Relaxed structures from a DFT study of Al on Ge's site in GeSi (F-43m); ordered model

They can include metastable forms, forms that only their symmetry keeps from distorting, and reference structures, such as a clean host or a free molecule. Many lattices were held, and may come from another functional.

A supercell with the defect (1 Al, 31 Ge and 32 Si atoms, charge -1), relaxed in r2SCAN:
64
Lattice="0 11.1066 0 -11.1066 0 0 0 0 11.1066" pbc="T T T"
Ge -5.553 0 0
Al 0 0.001 0
Ge -8.326 2.781 0.016
Ge -5.553 5.554 -0.001
Ge 0 5.554 0
Ge -2.78 8.327 0.016
Si -9.713 1.394 1.395
Si -4.158 1.387 1.388
Si -6.937 4.17 1.384
Si -1.388 4.157 1.388
Si -9.72 6.949 1.388
Si -4.171 6.936 1.384
Si -6.95 9.719 1.388
Si -1.395 9.712 1.395
Ge -8.326 0.017 2.78
Ge -11.09 2.781 2.78
Ge -5.552 2.775 2.774
Ge -8.332 5.554 2.774
Ge -2.774 5.553 2.774
Ge -5.553 8.333 2.774
Ge -0.016 8.327 2.78
Ge -2.78 11.091 2.78
Si -6.937 1.383 4.171
Si -1.388 1.387 4.158
Si -9.723 4.17 4.171
Si -4.164 4.163 4.164
Si -6.944 6.943 4.164
Si -1.384 6.936 4.171
Si -9.72 9.719 4.158
Si -4.171 9.722 4.171
Ge -5.553 0 5.553
Ge 0 0 5.553
Ge -8.332 2.775 5.553
Ge -2.774 2.775 5.552
Ge -5.553 5.554 5.553
Ge 0.001 5.554 5.553
Ge -8.332 8.333 5.552
Ge -2.774 8.333 5.553
Si -9.72 1.387 6.95
Si -4.171 1.383 6.937
Si -6.944 4.163 6.944
Si -1.384 4.17 6.937
Si -9.723 6.936 6.937
Si -4.164 6.943 6.944
Si -6.937 9.722 6.937
Si -1.388 9.719 6.95
Ge -2.78 0.017 8.326
Ge -5.553 2.775 8.332
Ge -0.016 2.781 8.326
Ge -8.332 5.553 8.332
Ge -2.774 5.554 8.332
Ge -11.089 8.327 8.326
Ge -5.552 8.333 8.332
Ge -8.326 11.091 8.326
Si -6.95 1.387 9.72
Si -1.395 1.394 9.713
Si -9.72 4.157 9.72
Si -4.171 4.17 9.723
Si -6.937 6.936 9.723
Si -1.388 6.949 9.72
Si -9.713 9.712 9.713
Si -4.158 9.719 9.72
Ge -2.78 2.781 11.09
Ge -8.326 8.327 11.089

A supercell with the defect (1 Al, 107 Ge and 108 Si atoms, charge -1), relaxed in r2SCAN:
216
Lattice="0 16.6599 0 -16.6599 0 0 0 0 16.6599" pbc="T T T"
Ge -11.112 0 0
Ge -5.546 0.001 -0.001
Ge -13.878 2.781 0.019
Ge -8.33 2.776 0
Ge 0 5.548 0
Ge -11.1 5.56 0.002
Ge -5.56 5.561 -0.001
Ge -13.884 8.33 0
Ge -8.329 8.331 0
Ge -2.775 8.331 0
Ge -11.099 11.1 -0.001
Ge -5.559 11.101 0.001
Ge 0.001 11.113 -0.001
Ge -8.329 13.885 0
Ge -2.78 13.88 0.016
Si -15.264 1.396 1.4
Si -9.721 1.387 1.388
Si -4.155 1.388 1.388
Si -12.487 4.173 1.384
Si -6.942 4.164 1.389
Si -1.388 4.155 1.388
Si -15.273 6.939 1.388
Si -9.715 6.945 1.389
Si -4.165 6.941 1.389
Si -12.495 9.718 1.389
Si -6.945 9.715 1.388
Si -1.387 9.721 1.387
Si -15.272 12.505 1.387
Si -9.719 12.495 1.389
Si -4.172 12.487 1.383
Si -12.506 15.272 1.388
Si -6.939 15.272 1.388
Si -1.395 15.265 1.395
Ge -13.876 0.018 2.782
Ge -8.329 0 2.775
Ge -16.642 2.784 2.782
Ge -11.108 2.778 2.777
Ge -5.549 2.774 2.773
Ge -13.882 5.552 2.778
Ge -8.329 5.553 2.777
Ge -2.773 5.55 2.773
Ge -11.106 8.331 2.777
Ge -5.552 8.331 2.776
Ge 0 8.331 2.775
Ge -13.887 11.111 2.772
Ge -8.329 11.108 2.776
Ge -2.776 11.109 2.776
Ge -11.11 13.887 2.772
Ge -5.55 13.883 2.777
Ge -0.016 13.88 2.78
Ge -2.78 16.644 2.78
Si -12.486 1.383 4.175
Si -6.941 1.389 4.165
Si -1.387 1.388 4.155
Si -15.277 4.174 4.175
Si -9.719 4.164 4.165
Si -4.164 4.163 4.164
Si -12.496 6.941 4.165
Si -6.941 6.941 4.165
Si -1.389 6.941 4.165
Si -15.271 9.719 4.165
Si -9.719 9.719 4.165
Si -4.164 9.719 4.164
Si -12.497 12.496 4.163
Si -6.941 12.496 4.164
Si -1.383 12.487 4.172
Si -15.272 15.272 4.155
Si -9.719 15.271 4.165
Si -4.172 15.277 4.173
Ge 0.001 0.001 5.546
Ge -2.772 2.773 5.549
Ge -13.887 13.888 5.549
Ge -11.099 0.001 5.56
Ge -5.559 -0.001 5.559
Ge -13.882 2.778 5.552
Ge -8.329 2.777 5.553
Ge -11.107 5.553 5.553
Ge -5.552 5.553 5.552
Ge 0.001 5.561 5.56
Ge -13.883 8.331 5.553
Ge -8.329 8.33 5.553
Ge -2.776 8.331 5.552
Ge -11.107 11.108 5.552
Ge -5.552 11.108 5.552
Ge -0.001 11.101 5.559
Ge -8.329 13.883 5.552
Ge -2.776 13.884 5.55
Si -15.273 1.387 6.94
Si -9.715 1.388 6.946
Si -4.165 1.389 6.941
Si -12.496 4.164 6.943
Si -6.941 4.165 6.941
Si -1.389 4.164 6.942
Si -15.271 6.945 6.946
Si -9.719 6.941 6.942
Si -4.165 6.941 6.941
Si -12.495 9.719 6.941
Si -6.941 9.719 6.941
Si -1.388 9.715 6.945
Si -15.271 12.495 6.941
Si -9.719 12.495 6.941
Si -4.164 12.496 6.941
Si -12.495 15.271 6.941
Si -6.945 15.272 6.945
Si -1.387 15.273 6.939
Ge -13.884 0 8.33
Ge -8.329 0 8.329
Ge -2.775 0 8.329
Ge -11.107 2.777 8.331
Ge -5.553 2.777 8.329
Ge 0 2.776 8.33
Ge -13.883 5.553 8.331
Ge -8.33 5.553 8.33
Ge -2.777 5.553 8.329
Ge -11.107 8.33 8.33
Ge -5.553 8.33 8.33
Ge 0 8.331 8.329
Ge -13.883 11.107 8.329
Ge -8.329 11.107 8.329
Ge -2.776 11.108 8.329
Ge -11.106 13.883 8.329
Ge -5.552 13.883 8.329
Ge 0 13.885 8.329
Si -12.496 1.388 9.72
Si -6.946 1.388 9.715
Si -1.388 1.387 9.721
Si -15.272 4.164 9.72
Si -9.72 4.164 9.72
Si -4.165 4.164 9.719
Si -12.496 6.94 9.72
Si -6.942 6.941 9.719
Si -1.389 6.945 9.715
Si -15.271 9.714 9.715
Si -9.719 9.718 9.719
Si -4.165 9.719 9.719
Si -12.496 12.495 9.719
Si -6.941 12.495 9.719
Si -1.389 12.495 9.719
Si -15.273 15.272 9.721
Si -9.715 15.271 9.715
Si -4.165 15.271 9.719
Ge -5.56 0.001 11.099
Ge 0 0 11.112
Ge -13.888 2.772 11.111
Ge -8.331 2.777 11.107
Ge -2.778 2.778 11.108
Ge -11.109 5.551 11.109
Ge -5.553 5.553 11.107
Ge -0.002 5.56 11.1
Ge -13.883 8.329 11.107
Ge -8.33 8.33 11.107
Ge -2.777 8.331 11.106
Ge -11.107 11.107 11.107
Ge -5.552 11.108 11.107
Ge 0.001 11.1 11.099
Ge -13.882 13.882 11.108
Ge -8.329 13.883 11.106
Ge -2.773 13.887 11.11
Ge -11.1 16.658 11.1
Si -15.274 1.386 12.507
Si -9.72 1.388 12.496
Si -4.175 1.383 12.486
Si -12.498 4.162 12.498
Si -6.943 4.164 12.496
Si -1.384 4.173 12.487
Si -15.272 6.94 12.496
Si -9.72 6.94 12.496
Si -4.165 6.941 12.496
Si -12.496 9.717 12.496
Si -6.941 9.719 12.495
Si -1.389 9.718 12.495
Si -15.277 12.485 12.486
Si -9.719 12.495 12.496
Si -4.164 12.496 12.497
Si -12.487 15.276 12.487
Si -6.941 15.271 12.495
Si -1.388 15.272 12.505
Ge -8.33 0 13.884
Ge -2.782 0.018 13.876
Ge -11.111 2.772 13.888
Ge -5.552 2.778 13.882
Ge -0.019 2.781 13.879
Ge -13.888 5.548 13.888
Ge -8.331 5.553 13.883
Ge -2.778 5.552 13.882
Ge -11.107 8.329 13.883
Ge -5.553 8.331 13.883
Ge 0 8.33 13.884
Ge -13.882 11.108 13.882
Ge -8.329 11.107 13.883
Ge -2.772 11.111 13.887
Ge -16.642 13.878 13.876
Ge -11.108 13.882 13.882
Ge -5.549 13.888 13.887
Ge -13.879 16.641 13.879
Si -12.507 1.386 15.274
Si -6.94 1.387 15.273
Si -1.4 1.396 15.264
Si -15.274 4.153 15.274
Si -9.72 4.164 15.272
Si -4.175 4.174 15.277
Si -12.496 6.94 15.272
Si -6.946 6.945 15.271
Si -1.388 6.939 15.273
Si -15.273 9.72 15.273
Si -9.715 9.714 15.271
Si -4.165 9.719 15.271
Si -12.486 12.485 15.277
Si -6.941 12.495 15.271
Si -1.387 12.505 15.272
Si -15.264 15.26 15.264
Si -9.721 15.271 15.273
Si -4.155 15.273 15.272
Ge -2.782 2.784 16.642
Ge -13.876 13.878 16.642
Al -16.657 0.003 16.657

A supercell with the defect (1 Al, 31 Ge and 32 Si atoms, charge -1), relaxed in HSE06 with r2SCAN's correction to the forces for the k-mesh:
64
Lattice="0 11.0927 0 -11.0927 0 0 0 0 11.0927" pbc="T T T"
Ge -5.546 0.001 -0.001
Al -0.001 0 0.001
Ge -8.315 2.778 0.016
Ge -5.546 5.547 -0.001
Ge 0.001 5.547 -0.001
Ge -2.777 8.316 0.016
Si -9.7 1.393 1.394
Si -4.153 1.385 1.386
Si -6.928 4.164 1.383
Si -1.386 4.151 1.386
Si -9.708 6.94 1.386
Si -4.166 6.926 1.383
Si -6.942 9.707 1.386
Si -1.396 9.697 1.396
Ge -8.315 0.018 2.776
Ge -11.075 2.778 2.776
Ge -5.545 2.771 2.77
Ge -8.321 5.548 2.77
Ge -2.77 5.546 2.77
Ge -5.546 8.323 2.77
Ge -0.016 8.316 2.777
Ge -2.777 11.077 2.777
Si -6.928 1.381 4.166
Si -1.386 1.385 4.153
Si -9.711 4.165 4.166
Si -4.159 4.157 4.159
Si -6.936 6.934 4.159
Si -1.383 6.926 4.166
Si -9.708 9.707 4.153
Si -4.167 9.71 4.166
Ge -5.546 0.001 5.546
Ge 0.001 0.001 5.546
Ge -8.321 2.772 5.546
Ge -2.77 2.771 5.545
Ge -5.545 5.547 5.545
Ge 0.001 5.547 5.546
Ge -8.321 8.323 5.545
Ge -2.77 8.323 5.546
Si -9.708 1.385 6.941
Si -4.166 1.381 6.928
Si -6.935 4.157 6.935
Si -1.383 4.164 6.928
Si -9.711 6.927 6.928
Si -4.159 6.934 6.936
Si -6.928 9.71 6.928
Si -1.386 9.707 6.942
Ge -2.776 0.018 8.315
Ge -5.546 2.772 8.321
Ge -0.016 2.778 8.315
Ge -8.321 5.547 8.321
Ge -2.77 5.548 8.321
Ge -11.075 8.317 8.315
Ge -5.545 8.323 8.321
Ge -8.315 11.077 8.315
Si -6.941 1.385 9.708
Si -1.394 1.393 9.7
Si -9.708 4.152 9.708
Si -4.166 4.165 9.711
Si -6.928 6.927 9.711
Si -1.386 6.94 9.708
Si -9.7 9.699 9.7
Si -4.153 9.707 9.708
Ge -2.776 2.778 11.075
Ge -8.315 8.317 11.075

A supercell with the defect (1 Al, 31 Ge and 32 Si atoms, charge -1), relaxed in PBEsol with r2SCAN's correction to the forces for the k-mesh:
64
Lattice="0 11.1205 0 -11.1205 0 0 0 0 11.1205" pbc="T T T"
Ge -5.559 0.001 -0.001
Al 0 0 0
Ge -8.337 2.784 0.017
Ge -5.56 5.561 -0.001
Ge 0.001 5.561 -0.001
Ge -2.783 8.338 0.017
Si -9.727 1.394 1.396
Si -4.162 1.389 1.39
Si -6.945 4.175 1.386
Si -1.389 4.162 1.389
Si -4.176 6.945 1.386
Si -9.732 6.958 1.389
Si -6.959 9.731 1.389
Si -1.396 9.725 1.395
Ge -8.336 0.018 2.782
Ge -11.103 2.784 2.783
Ge -5.559 2.778 2.777
Ge -8.342 5.561 2.777
Ge -2.777 5.561 2.777
Ge -5.56 8.344 2.776
Ge -0.017 8.338 2.783
Ge -2.783 11.104 2.783
Si -6.945 1.385 4.176
Si -1.39 1.389 4.162
Si -9.736 4.175 4.177
Si -4.169 4.168 4.169
Si -1.386 6.945 4.176
Si -6.953 6.952 4.169
Si -9.732 9.731 4.162
Si -4.176 9.735 4.176
Ge -5.56 0 5.56
Ge 0.001 0.001 5.559
Ge -8.343 2.778 5.561
Ge -2.777 2.778 5.559
Ge -5.56 5.561 5.56
Ge 0.001 5.561 5.56
Ge -8.342 8.344 5.559
Ge -2.776 8.344 5.56
Si -4.176 1.385 6.945
Si -1.386 4.175 6.945
Si -9.736 6.944 6.945
Si -6.946 9.735 6.946
Si -9.733 1.388 6.96
Si -6.953 4.168 6.953
Si -4.169 6.952 6.953
Si -1.389 9.731 6.959
Ge -2.782 0.018 8.336
Ge -5.561 2.778 8.343
Ge -0.017 2.784 8.337
Ge -8.343 5.56 8.343
Ge -2.777 5.561 8.343
Ge -11.102 8.338 8.336
Ge -5.559 8.344 8.342
Ge -8.337 11.104 8.337
Si -6.96 1.388 9.733
Si -1.396 1.394 9.727
Si -9.732 4.161 9.732
Si -4.176 4.175 9.736
Si -6.945 6.944 9.736
Si -1.389 6.958 9.732
Si -9.727 9.725 9.727
Si -4.162 9.731 9.732
Ge -2.783 2.784 11.103
Ge -8.336 8.338 11.102
